Relaxed structures: LaC2

Films of LaC2 with (001) faces were cut to different thicknesses. Each has the bulk's composition, and bare surfaces. The in-plane lattice was held at the bulk's, and all atoms relaxed.

The (001) surface of LaC2 (I4/mmm), 9.8 Å film, relaxed in LDA (CP2K):
9
Lattice="3.8719 0 0 0 3.8719 0 0 0 20.8221" pbc="T T F"
C 0 0 6.555
La 1.936 1.936 7.271
C 0 0 7.831
C 1.936 1.936 9.763
La 0 0 10.411
C 1.936 1.936 11.059
C 0 0 12.991
La 1.936 1.936 13.551
C 0 0 14.267

The (001) surface of LaC2 (I4/mmm), 13.1 Å film, relaxed in LDA (CP2K):
12
Lattice="3.8719 0 0 0 3.8719 0 0 0 24.0862" pbc="T T F"
C 0 0 6.581
La 1.936 1.936 7.267
C 0 0 7.858
C 1.936 1.936 9.745
La 0 0 10.434
C 1.936 1.936 11.033
C 0 0 13.053
La 1.936 1.936 13.652
C 0 0 14.342
C 1.936 1.936 16.228
La 0 0 16.819
C 1.936 1.936 17.505

The (001) surface of LaC2 (I4/mmm), 16.3 Å film, relaxed in PBEsol (our DFT code):
15
Lattice="3.8917 0 0 0 3.8917 0 0 0 27.3503" pbc="T T F"
C 0 0 6.529
La 1.946 1.946 7.247
C 0 0 7.817
C 1.946 1.946 9.743
La 0 0 10.41
C 1.946 1.946 11.043
C 0 0 13.03
La 1.946 1.946 13.675
C 0 0 14.32
C 1.946 1.946 16.307
La 0 0 16.94
C 1.946 1.946 17.608
C 0 0 19.533
La 1.946 1.946 20.104
C 0 0 20.821

The (001) surface of LaC2 (I4/mmm), 16.3 Å film, relaxed in LDA (CP2K):
15
Lattice="3.8719 0 0 0 3.8719 0 0 0 27.3503" pbc="T T F"
C 0 0 6.58
La 1.936 1.936 7.278
C 0 0 7.857
C 1.936 1.936 9.765
La 0 0 10.434
C 1.936 1.936 11.055
C 0 0 13.035
La 1.936 1.936 13.675
C 0 0 14.315
C 1.936 1.936 16.295
La 0 0 16.916
C 1.936 1.936 17.586
C 0 0 19.493
La 1.936 1.936 20.072
C 0 0 20.77

The (001) surface of LaC2 (I4/mmm), 19.6 Å film, relaxed in PBEsol (our DFT code):
18
Lattice="3.8917 0 0 0 3.8917 0 0 0 30.6144" pbc="T T F"
C 0 0 6.533
La 1.946 1.946 7.247
C 0 0 7.821
C 1.946 1.946 9.738
La 0 0 10.411
C 1.946 1.946 11.038
C 0 0 13.042
La 1.946 1.946 13.671
C 0 0 14.334
C 1.946 1.946 16.28
La 0 0 16.944
C 1.946 1.946 17.573
C 0 0 19.576
La 1.946 1.946 20.203
C 0 0 20.877
C 1.946 1.946 22.794
La 0 0 23.367
C 1.946 1.946 24.082

The (001) surface of LaC2 (I4/mmm), 19.6 Å film, relaxed in LDA (CP2K):
18
Lattice="3.8719 0 0 0 3.8719 0 0 0 30.6144" pbc="T T F"
C 0 0 6.592
La 1.936 1.936 7.289
C 0 0 7.869
C 1.936 1.936 9.769
La 0 0 10.443
C 1.936 1.936 11.059
C 0 0 13.056
La 1.936 1.936 13.68
C 0 0 14.338
C 1.936 1.936 16.276
La 0 0 16.935
C 1.936 1.936 17.558
C 0 0 19.556
La 1.936 1.936 20.172
C 0 0 20.846
C 1.936 1.936 22.745
La 0 0 23.326
C 1.936 1.936 24.022
